Computed properties of Ti6Pb2O (P-3m1)

The starting structure is a calculated one from the Open Quantum Materials Database.

Method
Our DFT code relaxed the cell in r2SCAN, with our DFT code's soft PAW datasets, plane waves to 500 eV, Gaussian smearing of 0.1 eV. That geometry also served for the hybrid HSE06 (our DFT code). A copy was also relaxed with PBEsol (our DFT code) and the machine-learned potential MACE-MPA-0.

Computing times, on virtual CPUs of a shared AMD EPYC server
Method | k-points | One run
r2SCAN (our DFT code) | 6×6×6 | 38 s on 1 CPU
r2SCAN (VASP) | 6×6×6 | not given
PBEsol (our DFT code) | 6×6×6 | 29 s on 1 CPU
r2SCAN+rVV10 (our DFT code) | 6×6×6 | 23 s on 1 CPU
HSE06 (our DFT code) | 6×6×6 | 78 s on 6 CPUs
MACE-MPA-0 | n/a | under 1 s on 1 CPU
PBEsol+DMFT (w2dynamics) | 8×6×6 | not given
One run is the wall time to compute the 9-atom cell from scratch, at fixed geometry with those k-points, plus any analysis of its bands, orbitals and charges, which differs between methods. DMFT's k-points and times are for primitive cells, which can have fewer atoms, and one run covers its bands and all the iterations of its loop.

HSE06 tends to make a metal's bands too wide and its moments too large, so a GGA is often nearer to measurement. The density of states is a broadened average over interpolated bands, and can be 20% or more from the value at the Fermi level itself.

Structure
Trigonal, P-3m1 (No. 164), with a = 5.976 Å, c = 4.810 Å
O 1a (0, 0, 0)
Ti 6i (0.3230, 0.1615, 0.265)
Pb 2d (1/3, 2/3, 0.239)

Properties
Property | r2SCAN | HSE06 | PBEsol | MACE-MPA-0
Formation energy (eV/atom) | −0.775 | n/a | −0.756 | −0.699
Volume per atom (Å³) | 16.53 | n/a | 16.13 | 16.69
Bulk modulus (GPa) | n/a | n/a | 128 | 122
Density of states at E_F (states/eV per atom) | 0.87 | 0.55 | 1.00 | n/a
Highest phonon at Γ (cm⁻¹) | n/a | n/a | 509 | 448

It has no band gap in r2SCAN, and the states at the Fermi level are mainly Ti d. It has none in HSE06 either. Dynamical mean-field theory (PBEsol+DMFT in w2dynamics; U = 4.6 eV and J = 0.57 eV on Ti d; a static U of 8 eV on O p) describes the paramagnet at 600 K. Such results depend on U and J, and some true Mott insulators stay metals. The paramagnet is a Fermi liquid. It has a mass enhancement of 1.4 and no large unscreened d moment.

Stability
At 0 K, PBEsol finds no imaginary vibration at the zone centre.